Relaxed structures: MnAu5

In MnAu5, every Au atom was replaced by Cu or Ag. Each began in the structure of MnAu5, and the atoms and the lattice relaxed within its symmetry.

MnAu5 (Amm2), spin-polarized, not the ground state, relaxed in PBEsol:
{"group": "Amm2", "cell": {"a": 4.706, "b": 2.919, "c": 14.543}, "sites": [["Au", "2a", 0, 0, 0.34], ["Au", "2a", 0, 0, 0.6633], ["Au", "2b", 0.5, 0, 0.2235], ["Au", "2b", 0.5, 0, 0.5554], ["Au", "2b", 0.5, 0, 0.8917], ["Mn", "2a", 0, 0, 0.0015]]}

MnAu5 (Amm2), spin-polarized, not the ground state, relaxed in r2SCAN:
{"group": "Amm2", "cell": {"a": 4.7, "b": 3.096, "c": 14.306}, "sites": [["Au", "2a", 0, 0, 0.3341], ["Au", "2a", 0, 0, 0.6564], ["Au", "2b", 0.5, 0, 0.1119], ["Au", "2b", 0.5, 0, 0.4473], ["Au", "2b", 0.5, 0, 0.7799], ["Mn", "2a", 0, 0, 0.995]]}

MnAg5 (Amm2), spin-polarized, not the ground state, relaxed in r2SCAN:
{"group": "Amm2", "cell": {"a": 4.727, "b": 2.919, "c": 14.904}, "sites": [["Ag", "2a", 0, 0, 0.3369], ["Ag", "2a", 0, 0, 0.6661], ["Ag", "2b", 0.5, 0, 0.2234], ["Ag", "2b", 0.5, 0, 0.5562], ["Ag", "2b", 0.5, 0, 0.8911], ["Mn", "2a", 0, 0, 0.0019]]}
